Relaxed structures: CdGeAs2

In CdGeAs2, one Ge atom in 10 was replaced by Al, Sb or Bi. All runs used one cell of 40 atoms, in which the atoms and the lattice relaxed.

Al substituting for Ge in CdGeAs2 (I-42d), 1 in 10, relaxed in r2SCAN (our DFT code):
{"group": "I-4", "cell": {"a": 13.363, "c": 11.303}, "sites": [["Al", "2d", 0, 0.5, 0.75], ["As", "8g", 0.0381, 0.8558, 0.1259], ["As", "8g", 0.044, 0.3386, 0.3757], ["As", "8g", 0.0572, 0.3624, 0.8758], ["As", "8g", 0.0613, 0.8439, 0.6241], ["As", "8g", 0.2412, 0.2544, 0.127], ["Cd", "2b", 0, 0, 0.5], ["Cd", "2c", 0, 0.5, 0.25], ["Cd", "8g", 0.0973, 0.7001, 0.999], ["Cd", "8g", 0.098, 0.2011, 0.7537], ["Ge", "2a", 0, 0, 0], ["Ge", "8g", 0.1009, 0.2001, 0.2507], ["Ge", "8g", 0.1026, 0.6997, 0.4989]]}

Al substituting for Ge in CdGeAs2 (I-42d), 1 in 10, relaxed in PBEsol (our DFT code):
{"group": "I-4", "cell": {"a": 13.274, "c": 11.315}, "sites": [["Al", "2d", 0, 0.5, 0.75], ["As", "8g", 0.0393, 0.8551, 0.126], ["As", "8g", 0.0448, 0.34, 0.3759], ["As", "8g", 0.0565, 0.3611, 0.8757], ["As", "8g", 0.06, 0.8446, 0.6241], ["As", "8g", 0.2428, 0.2537, 0.1271], ["Cd", "2b", 0, 0, 0.5], ["Cd", "2c", 0, 0.5, 0.25], ["Cd", "8g", 0.0974, 0.7003, 0.9991], ["Cd", "8g", 0.0979, 0.2008, 0.7536], ["Ge", "2a", 0, 0, 0], ["Ge", "8g", 0.101, 0.2002, 0.2508], ["Ge", "8g", 0.1026, 0.6997, 0.4988]]}

Al substituting for Ge in CdGeAs2 (I-42d), 1 in 10, relaxed in HSE06 (VASP):
{"group": "I-4", "cell": {"a": 13.339, "c": 11.326}, "sites": [["Al", "2d", 0, 0.5, 0.75], ["As", "8g", 0.0377, 0.856, 0.126], ["As", "8g", 0.0438, 0.3383, 0.3756], ["As", "8g", 0.0573, 0.3625, 0.8761], ["As", "8g", 0.0615, 0.8437, 0.624], ["As", "8g", 0.2409, 0.2544, 0.1268], ["Cd", "2b", 0, 0, 0.5], ["Cd", "2c", 0, 0.5, 0.25], ["Cd", "8g", 0.0974, 0.7001, 0.9994], ["Cd", "8g", 0.0981, 0.2012, 0.7534], ["Ge", "2a", 0, 0, 0], ["Ge", "8g", 0.101, 0.1999, 0.2509], ["Ge", "8g", 0.1024, 0.6997, 0.4987]]}

Al substituting for Ge in CdGeAs2 (I-42d), 1 in 10, relaxed in rev-vdW-DF2 (CP2K):
{"group": "I-4", "cell": {"a": 13.548, "c": 11.515}, "sites": [["Al", "2d", 0, 0.5, 0.75], ["As", "8g", 0.0393, 0.855, 0.1258], ["As", "8g", 0.045, 0.3401, 0.3762], ["As", "8g", 0.0563, 0.362, 0.8743], ["As", "8g", 0.06, 0.8445, 0.6242], ["As", "8g", 0.2424, 0.254, 0.1267], ["Cd", "2b", 0, 0, 0.5], ["Cd", "2c", 0, 0.5, 0.25], ["Cd", "8g", 0.0968, 0.7003, 0.9984], ["Cd", "8g", 0.0981, 0.2008, 0.7537], ["Ge", "2a", 0, 0, 0], ["Ge", "8g", 0.101, 0.2003, 0.2508], ["Ge", "8g", 0.1024, 0.6994, 0.4993]]}

Sb substituting for Ge in CdGeAs2 (I-42d), 1 in 10, relaxed in r2SCAN (our DFT code):
{"group": "I-4", "cell": {"a": 13.427, "c": 11.436}, "sites": [["As", "8g", 0.0367, 0.8567, 0.1258], ["As", "8g", 0.043, 0.3378, 0.3729], ["As", "8g", 0.059, 0.3518, 0.8883], ["As", "8g", 0.0615, 0.8442, 0.6239], ["As", "8g", 0.2425, 0.2536, 0.1289], ["Cd", "2b", 0, 0, 0.5], ["Cd", "2c", 0, 0.5, 0.25], ["Cd", "8g", 0.0979, 0.1974, 0.7514], ["Cd", "8g", 0.1035, 0.701, 0.0061], ["Ge", "2a", 0, 0, 0], ["Ge", "8g", 0.1013, 0.1994, 0.2505], ["Ge", "8g", 0.1022, 0.7041, 0.4944], ["Sb", "2d", 0, 0.5, 0.75]]}

Sb substituting for Ge in CdGeAs2 (I-42d), 1 in 10, relaxed in PBEsol (our DFT code):
{"group": "I-4", "cell": {"a": 13.343, "c": 11.432}, "sites": [["As", "8g", 0.0383, 0.8557, 0.1254], ["As", "8g", 0.0439, 0.3394, 0.373], ["As", "8g", 0.0578, 0.3507, 0.8871], ["As", "8g", 0.0601, 0.8452, 0.6243], ["As", "8g", 0.2429, 0.2535, 0.128], ["Cd", "2b", 0, 0, 0.5], ["Cd", "2c", 0, 0.5, 0.25], ["Cd", "8g", 0.0986, 0.1973, 0.7506], ["Cd", "8g", 0.1038, 0.7008, 0.0055], ["Ge", "2a", 0, 0, 0], ["Ge", "8g", 0.101, 0.1996, 0.2502], ["Ge", "8g", 0.1014, 0.7039, 0.4953], ["Sb", "2d", 0, 0.5, 0.75]]}

Sb substituting for Ge in CdGeAs2 (I-42d), 1 in 10, relaxed in HSE06 (VASP):
{"group": "I-4", "cell": {"a": 13.418, "c": 11.436}, "sites": [["As", "8g", 0.0369, 0.8564, 0.1252], ["As", "8g", 0.0434, 0.338, 0.3733], ["As", "8g", 0.0585, 0.353, 0.8856], ["As", "8g", 0.0619, 0.8445, 0.6244], ["As", "8g", 0.2406, 0.2549, 0.1272], ["Cd", "2b", 0, 0, 0.5], ["Cd", "2c", 0, 0.5, 0.25], ["Cd", "8g", 0.099, 0.1969, 0.7496], ["Cd", "8g", 0.1038, 0.7009, 0.005], ["Ge", "2a", 0, 0, 0], ["Ge", "8g", 0.1006, 0.7037, 0.4959], ["Ge", "8g", 0.1008, 0.1998, 0.2501], ["Sb", "2d", 0, 0.5, 0.75]]}

Sb substituting for Ge in CdGeAs2 (I-42d), 1 in 10, relaxed in rev-vdW-DF2 (CP2K):
{"group": "I-4", "cell": {"a": 13.615, "c": 11.643}, "sites": [["As", "8g", 0.0383, 0.8557, 0.1253], ["As", "8g", 0.0437, 0.3394, 0.3729], ["As", "8g", 0.0578, 0.3506, 0.8874], ["As", "8g", 0.0602, 0.8453, 0.6243], ["As", "8g", 0.2431, 0.2536, 0.1281], ["Cd", "2b", 0, 0, 0.5], ["Cd", "2c", 0, 0.5, 0.25], ["Cd", "8g", 0.0984, 0.1971, 0.7506], ["Cd", "8g", 0.1041, 0.7006, 0.0057], ["Ge", "2a", 0, 0, 0], ["Ge", "8g", 0.101, 0.1996, 0.2502], ["Ge", "8g", 0.1014, 0.704, 0.4952], ["Sb", "2d", 0, 0.5, 0.75]]}

Bi substituting for Ge in CdGeAs2 (I-42d), 1 in 10, relaxed in r2SCAN (our DFT code):
{"group": "I-4", "cell": {"a": 13.431, "c": 11.472}, "sites": [["As", "8g", 0.0359, 0.8575, 0.127], ["As", "8g", 0.042, 0.3369, 0.372], ["As", "8g", 0.0604, 0.3475, 0.8953], ["As", "8g", 0.0617, 0.8437, 0.623], ["As", "8g", 0.2447, 0.2521, 0.1309], ["Bi", "2d", 0, 0.5, 0.75], ["Cd", "2b", 0, 0, 0.5], ["Cd", "2c", 0, 0.5, 0.25], ["Cd", "8g", 0.0964, 0.1977, 0.7532], ["Cd", "8g", 0.104, 0.7013, 0.0091], ["Ge", "2a", 0, 0, 0], ["Ge", "8g", 0.1021, 0.1988, 0.2507], ["Ge", "8g", 0.1044, 0.7051, 0.492]]}

Bi substituting for Ge in CdGeAs2 (I-42d), 1 in 10, relaxed in PBEsol (our DFT code):
{"group": "I-4", "cell": {"a": 13.345, "c": 11.467}, "sites": [["As", "8g", 0.0373, 0.8567, 0.1266], ["As", "8g", 0.0427, 0.3385, 0.3722], ["As", "8g", 0.0592, 0.3463, 0.8942], ["As", "8g", 0.0604, 0.8446, 0.6233], ["As", "8g", 0.2455, 0.2519, 0.1303], ["Bi", "2d", 0, 0.5, 0.75], ["Cd", "2b", 0, 0, 0.5], ["Cd", "2c", 0, 0.5, 0.25], ["Cd", "8g", 0.0968, 0.1974, 0.7526], ["Cd", "8g", 0.1044, 0.7011, 0.0087], ["Ge", "2a", 0, 0, 0], ["Ge", "8g", 0.102, 0.1991, 0.2505], ["Ge", "8g", 0.1038, 0.705, 0.4927]]}

Bi substituting for Ge in CdGeAs2 (I-42d), 1 in 10, relaxed in HSE06 (VASP):
{"group": "I-4", "cell": {"a": 13.344, "c": 11.501}, "sites": [["As", "8g", 0.0361, 0.8582, 0.1268], ["As", "8g", 0.0417, 0.3363, 0.372], ["As", "8g", 0.0593, 0.3488, 0.8954], ["As", "8g", 0.0624, 0.8438, 0.6234], ["As", "8g", 0.2428, 0.2534, 0.1295], ["Bi", "2d", 0, 0.5, 0.75], ["Cd", "2b", 0, 0, 0.5], ["Cd", "2c", 0, 0.5, 0.25], ["Cd", "8g", 0.0967, 0.1987, 0.7524], ["Cd", "8g", 0.1059, 0.7017, 0.0103], ["Ge", "2a", 0, 0, 0], ["Ge", "8g", 0.1014, 0.1989, 0.2501], ["Ge", "8g", 0.103, 0.7053, 0.4933]]}

Bi substituting for Ge in CdGeAs2 (I-42d), 1 in 10, relaxed in rev-vdW-DF2 (CP2K):
{"group": "I-4", "cell": {"a": 13.62, "c": 11.681}, "sites": [["As", "8g", 0.0374, 0.8568, 0.1267], ["As", "8g", 0.0427, 0.3385, 0.3721], ["As", "8g", 0.0592, 0.3464, 0.8944], ["As", "8g", 0.0605, 0.8446, 0.6233], ["As", "8g", 0.2455, 0.2518, 0.1304], ["Bi", "2d", 0, 0.5, 0.75], ["Cd", "2b", 0, 0, 0.5], ["Cd", "2c", 0, 0.5, 0.25], ["Cd", "8g", 0.0966, 0.1977, 0.7525], ["Cd", "8g", 0.1045, 0.7011, 0.0088], ["Ge", "2a", 0, 0, 0], ["Ge", "8g", 0.1019, 0.199, 0.2505], ["Ge", "8g", 0.104, 0.705, 0.4926]]}
